Relaxed structures: SrPtGe3

In SrPtGe3, a fraction x of the Ge atoms was replaced by Si. Every composition used one cell of 10 atoms with 6 of these sites, and the atoms and the lattice relaxed.

SrPtGe3 (Fmm2), relaxed in AM05 (VASP):
{"group": "Fmm2", "cell": {"a": 6.337, "b": 6.344, "c": 10.103}, "sites": [["Ge", "4a", 0, 0, 0.4044], ["Ge", "8b", 0.25, 0.25, 0.2575], ["Pt", "4a", 0, 0, 0.6477], ["Sr", "4a", 0, 0, 0.002]]}

SrPtGe3 (Fmm2), relaxed in HSEsol (our DFT code):
{"group": "Fmm2", "cell": {"a": 6.289, "b": 6.29, "c": 10.089}, "sites": [["Ge", "4a", 0, 0, 0.4048], ["Ge", "8b", 0.25, 0.25, 0.2577], ["Pt", "4a", 0, 0, 0.6478], ["Sr", "4a", 0, 0, 0.0011]]}

SrPtSiGe2 (Fmm2), relaxed in r2SCAN (our DFT code):
{"group": "Fmm2", "cell": {"a": 6.308, "b": 6.313, "c": 9.961}, "sites": [["Ge", "8b", 0.25, 0.25, 0.2603], ["Pt", "4a", 0, 0, 0.6412], ["Si", "4a", 0, 0, 0.4031], ["Sr", "4a", 0, 0, 0.0043]]}

SrPtSiGe2 (Fmm2), relaxed in PBEsol (our DFT code):
{"group": "Fmm2", "cell": {"a": 6.262, "b": 6.268, "c": 9.924}, "sites": [["Ge", "8b", 0.25, 0.25, 0.2606], ["Pt", "4a", 0, 0, 0.6408], ["Si", "4a", 0, 0, 0.4033], ["Sr", "4a", 0, 0, 0.0038]]}

SrPtSiGe2 (Fmm2), relaxed in HSE06 (our DFT code):
{"group": "Fmm2", "cell": {"a": 6.275, "b": 6.279, "c": 10.022}, "sites": [["Ge", "8b", 0.25, 0.25, 0.2396], ["Pt", "4a", 0, 0, 0.3591], ["Si", "4a", 0, 0, 0.5957], ["Sr", "4a", 0, 0, 0.9969]]}

SrPtSiGe2 (Fmm2), relaxed in HSEsol (our DFT code):
{"group": "Fmm2", "cell": {"a": 6.221, "b": 6.227, "c": 9.931}, "sites": [["Ge", "8b", 0.25, 0.25, 0.2396], ["Pt", "4a", 0, 0, 0.3588], ["Si", "4a", 0, 0, 0.5957], ["Sr", "4a", 0, 0, 0.9973]]}

Sr2Pt2Si3Ge3 (C2), relaxed in PBEsol (our DFT code):
{"group": "C2", "cell": {"a": 6.193, "b": 10.025, "c": 6.193, "beta": 90.8}, "sites": [["Ge", "2a", 0, 0.9924, 0], ["Ge", "4c", 0.2449, 0.3477, 0.7439], ["Pt", "4c", 0.2429, 0.5983, 0.2571], ["Si", "2a", 0, 0.4929, 0], ["Si", "2b", 0, 0.4929, 0.5], ["Si", "2b", 0, 0.9931, 0.5], ["Sr", "4c", 0.2486, 0.7493, 0.752]]}

Sr2Pt2Si3Ge3 (C2), relaxed in SG4 (VASP):
{"group": "C2", "cell": {"a": 6.181, "b": 10.016, "c": 6.181, "beta": 90.77}, "sites": [["Ge", "2a", 0, 0.9923, 0], ["Ge", "4c", 0.2449, 0.3479, 0.7439], ["Pt", "4c", 0.2432, 0.5986, 0.2568], ["Si", "2a", 0, 0.4928, 0], ["Si", "2b", 0, 0.4928, 0.5], ["Si", "2b", 0, 0.993, 0.5], ["Sr", "4c", 0.2487, 0.7489, 0.7519]]}

Sr2Pt2Si3Ge3 (C2), relaxed in AM05 (VASP):
{"group": "C2", "cell": {"a": 6.191, "b": 10.037, "c": 6.192, "beta": 90.84}, "sites": [["Ge", "2a", 0, 0.9928, 0], ["Ge", "4c", 0.2448, 0.3474, 0.7438], ["Pt", "4c", 0.2428, 0.5982, 0.2572], ["Si", "2a", 0, 0.493, 0], ["Si", "2b", 0, 0.4932, 0.5], ["Si", "2b", 0, 0.9932, 0.5], ["Sr", "4c", 0.2485, 0.7493, 0.7519]]}

Sr2Pt2Si3Ge3 (C2), relaxed in r2SCAN+SOC (our DFT code):
{"group": "C2", "cell": {"a": 6.229, "b": 10.076, "c": 6.228, "beta": 90.81}, "sites": [["Ge", "2a", 0, 0.9925, 0], ["Ge", "4c", 0.245, 0.348, 0.7436], ["Pt", "4c", 0.2429, 0.5973, 0.2572], ["Si", "2a", 0, 0.4936, 0], ["Si", "2b", 0, 0.4932, 0.5], ["Si", "2b", 0, 0.9937, 0.5], ["Sr", "4c", 0.2485, 0.7491, 0.7524]]}

Sr2Pt2Si3Ge3 (C2), relaxed in HSE06 (our DFT code):
{"group": "C2", "cell": {"a": 6.205, "b": 10.112, "c": 6.207, "beta": 90.85}, "sites": [["Ge", "2a", 0, 0.9928, 0], ["Ge", "4c", 0.245, 0.3472, 0.744], ["Pt", "4c", 0.243, 0.5978, 0.2571], ["Si", "2a", 0, 0.4931, 0], ["Si", "2b", 0, 0.4933, 0.5], ["Si", "2b", 0, 0.9933, 0.5], ["Sr", "4c", 0.2485, 0.7496, 0.752]]}

Sr2Pt2Si3Ge3 (C2), relaxed in HSEsol (our DFT code):
{"group": "C2", "cell": {"a": 6.152, "b": 10.032, "c": 6.154, "beta": 90.77}, "sites": [["Ge", "2a", 0, 0.9924, 0], ["Ge", "4c", 0.2452, 0.3466, 0.7444], ["Pt", "4c", 0.2434, 0.5983, 0.2566], ["Si", "2a", 0, 0.4931, 0], ["Si", "2b", 0, 0.4932, 0.5], ["Si", "2b", 0, 0.9932, 0.5], ["Sr", "4c", 0.2486, 0.7501, 0.7519]]}

Sr2Pt2Si5Ge (Amm2), relaxed in PBEsol (our DFT code):
{"group": "Amm2", "cell": {"a": 6.113, "b": 6.104, "c": 9.92}, "sites": [["Ge", "2a", 0, 0, 0.6005], ["Pt", "2a", 0, 0, 0.3475], ["Pt", "2b", 0.5, 0, 0.8531], ["Si", "2b", 0.5, 0, 0.0978], ["Si", "8f", 0.2574, 0.2437, 0.2413], ["Sr", "2a", 0, 0, 0.9969], ["Sr", "2b", 0.5, 0, 0.5007]]}

Sr2Pt2Si5Ge (Amm2), relaxed in HSE06 (our DFT code):
{"group": "Amm2", "cell": {"a": 6.125, "b": 6.112, "c": 10.001}, "sites": [["Ge", "2a", 0, 0, 0.5998], ["Pt", "2a", 0, 0, 0.347], ["Pt", "2b", 0.5, 0, 0.8525], ["Si", "2b", 0.5, 0, 0.0974], ["Si", "8f", 0.2576, 0.2436, 0.2417], ["Sr", "2a", 0, 0, 0.9972], ["Sr", "2b", 0.5, 0, 0.5012]]}

Sr2Pt2Si5Ge (Amm2), relaxed in HSEsol (our DFT code):
{"group": "Amm2", "cell": {"a": 6.078, "b": 6.066, "c": 9.93}, "sites": [["Ge", "2a", 0, 0, 0.5991], ["Pt", "2a", 0, 0, 0.3476], ["Pt", "2b", 0.5, 0, 0.8527], ["Si", "2b", 0.5, 0, 0.0967], ["Si", "8f", 0.257, 0.244, 0.2416], ["Sr", "2a", 0, 0, 0.9978], ["Sr", "2b", 0.5, 0, 0.5014]]}

SrPtSi3 (Fmm2), relaxed in r2SCAN (our DFT code):
{"group": "Fmm2", "cell": {"a": 6.107, "b": 6.118, "c": 9.901}, "sites": [["Pt", "4a", 0, 0, 0.3528], ["Si", "4a", 0, 0, 0.6005], ["Si", "8b", 0.25, 0.25, 0.2401], ["Sr", "4a", 0, 0, 0.9974]]}

SrPtSi3 (Fmm2), relaxed in PBEsol (our DFT code):
{"group": "Fmm2", "cell": {"a": 6.071, "b": 6.081, "c": 9.839}, "sites": [["Pt", "4a", 0, 0, 0.3534], ["Si", "4a", 0, 0, 0.5998], ["Si", "8b", 0.25, 0.25, 0.2399], ["Sr", "4a", 0, 0, 0.998]]}

SrPtSi3 (Fmm2), relaxed in SG4 (VASP):
{"group": "Fmm2", "cell": {"a": 6.058, "b": 6.069, "c": 9.832}, "sites": [["Pt", "4a", 0, 0, 0.3536], ["Si", "4a", 0, 0, 0.6], ["Si", "8b", 0.25, 0.25, 0.2398], ["Sr", "4a", 0, 0, 0.9977]]}

SrPtSi3 (Fmm2), relaxed in HSE06 (our DFT code):
{"group": "Fmm2", "cell": {"a": 6.077, "b": 6.09, "c": 9.922}, "sites": [["Pt", "4a", 0, 0, 0.3528], ["Si", "4a", 0, 0, 0.599], ["Si", "8b", 0.25, 0.25, 0.2402], ["Sr", "4a", 0, 0, 0.9986]]}

SrPtSi3 (Fmm2), relaxed in HSEsol (our DFT code):
{"group": "Fmm2", "cell": {"a": 6.034, "b": 6.046, "c": 9.857}, "sites": [["Pt", "4a", 0, 0, 0.3531], ["Si", "4a", 0, 0, 0.5983], ["Si", "8b", 0.25, 0.25, 0.2403], ["Sr", "4a", 0, 0, 0.999]]}
